Relaxed structures: CuSiO3

In CuSiO3, every Cu atom was replaced by Mn or Co. Each began in the structure of CuSiO3, and the atoms and the lattice relaxed within its symmetry.

CuSiO3 (Pmma), spin-polarized, not the ground state, relaxed in LDA (SIESTA) (doubtful: it relaxed to a cell whose proportions differ from the given one's by over 8%):
{"group": "Pmma", "cell": {"a": 7.736, "b": 2.828, "c": 4.789}, "sites": [["Cu", "2a", 0, 0, 0], ["O", "2e", 0.25, 0, 0.6076], ["O", "4j", 0.0769, 0.5, 0.2341], ["Si", "2f", 0.25, 0.5, 0.4265]]}

MnSiO3 (Pmma), spin-polarized, not the ground state, unstable to distortion according to a learned potential, relaxed in r2SCAN+rVV10 (our DFT code):
{"group": "Pmma", "cell": {"a": 8.947, "b": 2.912, "c": 4.503}, "sites": [["Mn", "2a", 0, 0, 0], ["O", "2e", 0.25, 0, 0.6395], ["O", "4j", 0.1015, 0.5, 0.2427], ["Si", "2f", 0.25, 0.5, 0.441]]}

MnSiO3 (Pmma), spin-polarized, not the ground state, unstable to distortion according to a learned potential, relaxed in rVV10 (our DFT code):
{"group": "Pmma", "cell": {"a": 9.05, "b": 2.95, "c": 4.569}, "sites": [["Mn", "2a", 0, 0, 0], ["O", "2e", 0.25, 0, 0.6349], ["O", "4j", 0.1014, 0.5, 0.2397], ["Si", "2f", 0.25, 0.5, 0.4373]]}

CoSiO3 (Pmma), spin-polarized, unstable to distortion according to a learned potential, relaxed in r2SCAN+rVV10 (our DFT code):
{"group": "Pmma", "cell": {"a": 8.827, "b": 2.855, "c": 4.351}, "sites": [["Co", "2a", 0, 0, 0], ["O", "2e", 0.25, 0, 0.6495], ["O", "4j", 0.0989, 0.5, 0.2379], ["Si", "2f", 0.25, 0.5, 0.4421]]}

MnSiO3 (Pmma), held on the lattice of CuSiO3, spin-polarized, relaxed in r2SCAN+rVV10 (our DFT code):
{"group": "Pmma", "cell": {"a": 8.566, "b": 2.831, "c": 4.62}, "sites": [["Mn", "2a", 0, 0, 0], ["O", "2e", 0.25, 0, 0.654], ["O", "4j", 0.0972, 0.5, 0.2546], ["Si", "2f", 0.25, 0.5, 0.4523]]}

MnSiO3 (Pmma), held on the lattice of CuSiO3, spin-polarized, relaxed in rVV10 (our DFT code):
{"group": "Pmma", "cell": {"a": 8.7, "b": 2.875, "c": 4.713}, "sites": [["Mn", "2a", 0, 0, 0], ["O", "2e", 0.25, 0, 0.6442], ["O", "4j", 0.0974, 0.5, 0.2499], ["Si", "2f", 0.25, 0.5, 0.4456]]}
